Relaxed structures: Pd2GeSi

Biaxial strain was applied to Pd2GeSi in the (001) plane. Positive strain is tensile. Indices refer to the conventional cell of the ordered crystal (Pmn21). The atoms and the rest of the lattice relaxed, so that the only stress is the imposed one.

Pd2GeSi (Pmn21), relaxed in r2SCAN (VASP):
{"group": "Pmn2_1", "cell": {"a": 3.463, "b": 5.75, "c": 6.213}, "sites": [["Ge", "2a", 0, 0.4323, 0.0727], ["Pd", "2a", 0, 0.2417, 0.692], ["Pd", "2a", 0, 0.7642, 0.8097], ["Si", "2a", 0, 0.9319, 0.4256]]}

Pd2GeSi (Pmn21), relaxed in LDA (VASP):
{"group": "Pmn2_1", "cell": {"a": 3.448, "b": 5.68, "c": 6.106}, "sites": [["Ge", "2a", 0, 0.4333, 0.0756], ["Pd", "2a", 0, 0.2444, 0.6903], ["Pd", "2a", 0, 0.7661, 0.8111], ["Si", "2a", 0, 0.9325, 0.4229]]}

Pd2GeSi (Pmn21), relaxed in PBE (CP2K):
{"group": "Pmn2_1", "cell": {"a": 3.493, "b": 5.834, "c": 6.269}, "sites": [["Ge", "2a", 0, 0.4346, 0.0737], ["Pd", "2a", 0, 0.2407, 0.6921], ["Pd", "2a", 0, 0.7671, 0.8101], ["Si", "2a", 0, 0.9339, 0.4242]]}

Pd2GeSi (Pmn21), -0.75% biaxial strain in the (001) plane, relaxed in r2SCAN (VASP):
{"group": "Pmn2_1", "cell": {"a": 3.437, "b": 5.706, "c": 6.263}, "sites": [["Ge", "2a", 0, 0.4312, 0.0712], ["Pd", "2a", 0, 0.2426, 0.6918], ["Pd", "2a", 0, 0.7642, 0.8103], ["Si", "2a", 0, 0.9316, 0.4268]]}

Pd2GeSi (Pmn21), -0.75% biaxial strain in the (001) plane, relaxed in PBEsol (Quantum ESPRESSO):
{"group": "Pmn2_1", "cell": {"a": 3.404, "b": 5.692, "c": 6.227}, "sites": [["Ge", "2a", 0, 0.4315, 0.0715], ["Pd", "2a", 0, 0.2446, 0.6904], ["Pd", "2a", 0, 0.7661, 0.8115], ["Si", "2a", 0, 0.9316, 0.4266]]}

Pd2GeSi (Pmn21), -0.75% biaxial strain in the (001) plane, relaxed in LDA (VASP):
{"group": "Pmn2_1", "cell": {"a": 3.422, "b": 5.637, "c": 6.156}, "sites": [["Ge", "2a", 0, 0.432, 0.074], ["Pd", "2a", 0, 0.2451, 0.6901], ["Pd", "2a", 0, 0.7659, 0.8116], ["Si", "2a", 0, 0.9321, 0.4243]]}

Pd2GeSi (Pmn21), -0.75% biaxial strain in the (001) plane, relaxed in PBE (CP2K):
{"group": "Pmn2_1", "cell": {"a": 3.467, "b": 5.791, "c": 6.318}, "sites": [["Ge", "2a", 0, 0.4331, 0.0721], ["Pd", "2a", 0, 0.2415, 0.6918], ["Pd", "2a", 0, 0.7667, 0.8107], ["Si", "2a", 0, 0.9336, 0.4254]]}

Pd2GeSi (Pmn21), +0.75% biaxial strain in the (001) plane, relaxed in r2SCAN (VASP):
{"group": "Pmn2_1", "cell": {"a": 3.489, "b": 5.792, "c": 6.167}, "sites": [["Ge", "2a", 0, 0.4335, 0.0742], ["Pd", "2a", 0, 0.2408, 0.6923], ["Pd", "2a", 0, 0.7642, 0.8092], ["Si", "2a", 0, 0.9322, 0.4243]]}

Pd2GeSi (Pmn21), +0.75% biaxial strain in the (001) plane, relaxed in PBEsol (Quantum ESPRESSO):
{"group": "Pmn2_1", "cell": {"a": 3.455, "b": 5.779, "c": 6.128}, "sites": [["Ge", "2a", 0, 0.4341, 0.0747], ["Pd", "2a", 0, 0.2432, 0.6908], ["Pd", "2a", 0, 0.7667, 0.8105], ["Si", "2a", 0, 0.9322, 0.424]]}

Pd2GeSi (Pmn21), +0.75% biaxial strain in the (001) plane, relaxed in LDA (VASP):
{"group": "Pmn2_1", "cell": {"a": 3.474, "b": 5.723, "c": 6.058}, "sites": [["Ge", "2a", 0, 0.4345, 0.0773], ["Pd", "2a", 0, 0.2437, 0.6905], ["Pd", "2a", 0, 0.7663, 0.8107], ["Si", "2a", 0, 0.9328, 0.4216]]}

Pd2GeSi (Pmn21), +0.75% biaxial strain in the (001) plane, relaxed in PBE (CP2K):
{"group": "Pmn2_1", "cell": {"a": 3.519, "b": 5.878, "c": 6.22}, "sites": [["Ge", "2a", 0, 0.436, 0.0753], ["Pd", "2a", 0, 0.2398, 0.6923], ["Pd", "2a", 0, 0.7675, 0.8094], ["Si", "2a", 0, 0.9342, 0.4229]]}

Pd2GeSi (Pmn21), +1.5% biaxial strain in the (001) plane, relaxed in r2SCAN (VASP):
{"group": "Pmn2_1", "cell": {"a": 3.515, "b": 5.835, "c": 6.123}, "sites": [["Ge", "2a", 0, 0.4348, 0.0756], ["Pd", "2a", 0, 0.2397, 0.6926], ["Pd", "2a", 0, 0.7642, 0.8086], ["Si", "2a", 0, 0.9325, 0.4231]]}

Pd2GeSi (Pmn21), +1.5% biaxial strain in the (001) plane, relaxed in PBEsol (Quantum ESPRESSO):
{"group": "Pmn2_1", "cell": {"a": 3.481, "b": 5.822, "c": 6.08}, "sites": [["Ge", "2a", 0, 0.4355, 0.0763], ["Pd", "2a", 0, 0.2424, 0.6911], ["Pd", "2a", 0, 0.7671, 0.81], ["Si", "2a", 0, 0.9325, 0.4226]]}

Pd2GeSi (Pmn21), +1.5% biaxial strain in the (001) plane, relaxed in LDA (VASP):
{"group": "Pmn2_1", "cell": {"a": 3.5, "b": 5.765, "c": 6.011}, "sites": [["Ge", "2a", 0, 0.4358, 0.0789], ["Pd", "2a", 0, 0.243, 0.6907], ["Pd", "2a", 0, 0.7666, 0.8103], ["Si", "2a", 0, 0.9332, 0.4202]]}

Pd2GeSi (Pmn21), +1.5% biaxial strain in the (001) plane, relaxed in PBE (CP2K):
{"group": "Pmn2_1", "cell": {"a": 3.546, "b": 5.922, "c": 6.172}, "sites": [["Ge", "2a", 0, 0.4376, 0.0769], ["Pd", "2a", 0, 0.2387, 0.6926], ["Pd", "2a", 0, 0.768, 0.8088], ["Si", "2a", 0, 0.9344, 0.4217]]}

Pd2GeSi (Pmn21), +1.5% biaxial strain in the (001) plane, other dimensions held, relaxed in r2SCAN (VASP):
{"group": "Pmn2_1", "cell": {"a": 3.515, "b": 5.835, "c": 6.214}, "sites": [["Ge", "2a", 0, 0.4349, 0.0744], ["Pd", "2a", 0, 0.2387, 0.6934], ["Pd", "2a", 0, 0.7631, 0.8083], ["Si", "2a", 0, 0.9338, 0.424]]}

Pd2GeSi (Pmn21), +1.5% biaxial strain in the (001) plane, other dimensions held, relaxed in PBEsol (Quantum ESPRESSO):
{"group": "Pmn2_1", "cell": {"a": 3.481, "b": 5.822, "c": 6.177}, "sites": [["Ge", "2a", 0, 0.4354, 0.0748], ["Pd", "2a", 0, 0.2413, 0.6918], ["Pd", "2a", 0, 0.7657, 0.8098], ["Si", "2a", 0, 0.9338, 0.4236]]}

Pd2GeSi (Pmn21), +1.5% biaxial strain in the (001) plane, other dimensions held, relaxed in LDA (VASP):
{"group": "Pmn2_1", "cell": {"a": 3.5, "b": 5.765, "c": 6.106}, "sites": [["Ge", "2a", 0, 0.4359, 0.0774], ["Pd", "2a", 0, 0.242, 0.6915], ["Pd", "2a", 0, 0.7653, 0.8099], ["Si", "2a", 0, 0.9345, 0.4213]]}

Pd2GeSi (Pmn21), +1.5% biaxial strain in the (001) plane, other dimensions held, relaxed in PBE (CP2K):
{"group": "Pmn2_1", "cell": {"a": 3.546, "b": 5.922, "c": 6.268}, "sites": [["Ge", "2a", 0, 0.4375, 0.0754], ["Pd", "2a", 0, 0.2377, 0.6934], ["Pd", "2a", 0, 0.7666, 0.8087], ["Si", "2a", 0, 0.9358, 0.4225]]}
